Relaxed structures: Pb2SnTiO6

In Pb2SnTiO6, one Sn atom in 4 was replaced by Y, Nb or In. All runs used one cell of 40 atoms, in which the atoms and the lattice relaxed.

Y substituting for Sn in Pb2SnTiO6 (P4mm), 1 in 4, relaxed in PBEsol:
{"group": "I4mm", "cell": {"a": 11.183, "c": 8.726}, "sites": [["O", "2a", 0, 0, 0.3045], ["O", "2a", 0, 0, 0.7753], ["O", "4b", 0, 0.5, 0.2963], ["O", "8c", 0.1297, 0.1297, 0.5638], ["O", "8c", 0.1344, 0.1344, 0.0797], ["O", "8c", 0.2451, 0.2451, 0.8179], ["O", "16e", 0.1269, 0.3718, 0.5676], ["Pb", "8d", 0, 0.2468, 0.2456], ["Pb", "8d", 0, 0.2527, 0.7398], ["Sn", "2a", 0, 0, 0.5338], ["Sn", "4b", 0, 0.5, 0.0273], ["Ti", "8c", 0.2498, 0.2498, 0.5177], ["Y", "2a", 0, 0, 0.0183]]}

In substituting for Sn in Pb2SnTiO6 (P4mm), 1 in 4, relaxed in PBEsol:
{"group": "I4mm", "cell": {"a": 11.137, "c": 8.68}, "sites": [["In", "2a", 0, 0, 0.0193], ["O", "2a", 0, 0, 0.3046], ["O", "2a", 0, 0, 0.7813], ["O", "4b", 0, 0.5, 0.2965], ["O", "8c", 0.1296, 0.1296, 0.5656], ["O", "8c", 0.1312, 0.1312, 0.0739], ["O", "8c", 0.2473, 0.2473, 0.8161], ["O", "16e", 0.1277, 0.3717, 0.5676], ["Pb", "8d", 0, 0.2443, 0.2445], ["Pb", "8d", 0, 0.2514, 0.7441], ["Sn", "2a", 0, 0, 0.5353], ["Sn", "4b", 0, 0.5, 0.029], ["Ti", "8c", 0.2498, 0.2498, 0.0172]]}
